Relaxed structures: Sr2ZrTiO6

In Sr2ZrTiO6, every Ti atom was replaced by Nb, Ru, Sn or Pb. Each began in the structure of Sr2ZrTiO6, and the atoms and the lattice relaxed within its symmetry.

Sr2ZrPbO6 (Amm2), held on the lattice of Sr2ZrTiO6, relaxed in PBEsol:
{"group": "Amm2", "cell": {"a": 7.93, "b": 5.724, "c": 5.792}, "sites": [["O", "4c", 0.2539, 0, 0.4599], ["O", "4d", 0, 0.2318, 0.7649], ["O", "4e", 0.5, 0.2406, 0.7542], ["Pb", "2a", 0, 0, 0.4976], ["Sr", "4c", 0.2517, 0, 0.0021], ["Zr", "2b", 0.5, 0, 0.4999]]}
